Ga3Al2AsSb4 (Imm2)

The starting structure is that of GaSb (F-43m), with 1/5 of the Sb replaced by As and 2/5 of the Ga replaced by Al in one ordered arrangement.

How was it computed?
VASP relaxed the cell in PBEsol, with PBE PAW potentials (Al, Ga_d, As, Sb), a 450 eV cutoff, Gaussian smearing of 0.02 eV. A copy was also relaxed with the machine-learned potential SevenNet-0.

Computing times, on virtual CPUs of a shared server
Method | k-points | One run
PBEsol (VASP) | 6×6×6 | 3.8 min on 1 CPU
SevenNet-0 | n/a | under 1 s on 1 CPU
One run is the wall time to compute the 10-atom cell from scratch, at fixed geometry with those k-points, plus any analysis of its bands, orbitals and charges, which differs between methods.

Where are the atoms?
data_Ga3Al2AsSb4
_symmetry_space_group_name_H-M 'Imm2'
_symmetry_Int_Tables_number 44
_cell_length_a 4.28
_cell_length_b 4.284
_cell_length_c 30.085
_cell_angle_alpha 90
_cell_angle_beta 90
_cell_angle_gamma 90
loop_
_atom_site_label
_atom_site_fract_x
_atom_site_fract_y
_atom_site_fract_z
Al1 0 0 0.8001
Al2 0 0 0.594
Ga1 0 0 0.0053
Ga2 0 0 0.4034
Ga3 0 0 0.1969
As1 0 0.5 0.05
Sb1 0 0.5 0.4543
Sb2 0.5 0 0.3521
Sb3 0 0.5 0.2481
Sb4 0.5 0 0.1458

What does the calculation predict?
Property | PBEsol | SevenNet-0
Band gap (eV) | 0.27 | n/a
Formation energy (eV/atom) | −0.145 | −0.204
Volume per atom (Å³) | 27.59 | 28.73
Bulk modulus (GPa) | 56 | 47
Shear modulus (GPa) | 32 | 18
Highest TO phonon at Γ (cm⁻¹) | 340 | 304

The PBEsol gap is so narrow that the bands may be crossed or inverted.

What is known of its stability?
At 0 K, PBEsol finds no imaginary vibration at the zone centre.